PdTl2F6 (P-3m1)

The starting structure is a calculated one from the Open Quantum Materials Database.

How was it computed?
Structure relaxed by HSE06 in our DFT code. Relaxed separately: r2SCAN (our DFT code) and r2SCAN+SOC (our DFT code).

Computing times, on virtual CPUs of a shared AMD EPYC server
Method | k-points | One run
HSE06 (our DFT code) | 5×5×5 | 41 s on 2 CPUs
HSE06 (VASP) | 3×3×3 | not given
r2SCAN (our DFT code) | 5×5×5 | 25 s on 1 CPU
r2SCAN+SOC (our DFT code) | 5×5×5 | 44 s on 1 CPU
HISS (our DFT code) | 3×3×3 | 43 s on 1 CPU
One run is the wall time to compute the 9-atom cell from scratch, at fixed geometry with those k-points, plus any analysis of its bands, orbitals and charges, which differs between methods. Semilocal runs correct the energies, forces and stresses of HSE06 (VASP) and HISS (our DFT code) for a coarse k-mesh, and a single run's time leaves them out.

Where are the atoms?
The crystal is trigonal (P-3m1). Its primitive cell in fractional coordinates:
a, b, c = 6.004, 6.004, 4.988 Å; α, β, γ = 90°, 90°, 120°
F 0.3055 0.1527 0.7884
F 0.6945 0.8473 0.2116
F 0.8473 0.1527 0.7884
F 0.1527 0.8473 0.2116
F 0.8473 0.6945 0.7884
F 0.1527 0.3055 0.2116
Pd 0 0 0
Tl 0.6667 0.3333 0.293
Tl 0.3333 0.6667 0.707

What does the calculation predict?
Band gap (eV): HSE06 gives 3.66, r2SCAN gives 2.06, r2SCAN+SOC gives 2.03
Formation energy (eV/atom): HSE06 gives −1.683, r2SCAN gives −1.813, r2SCAN+SOC gives −1.770
Volume per atom (Å³): HSE06 gives 17.30, r2SCAN gives 15.91, r2SCAN+SOC gives 15.87
Harmonic-mean electron mass (m_e): r2SCAN gives 3.553
Harmonic-mean hole mass (m_e): r2SCAN gives 1.58, r2SCAN+SOC gives 1.58

In HSE06 the gap is indirect. HLE16 in the program VASP disagrees on the harmonic-mean hole mass, giving 2.44 m_e. Local-orbital LDA in the program SIESTA disagrees on the harmonic-mean electron mass, giving 2.212 m_e.

What is known of its stability?
At 0 K, PBEsol in our DFT code finds no imaginary vibration at the zone centre, though the machine-learned potential SevenNet-l3i5 finds almost no stiffness against one strain.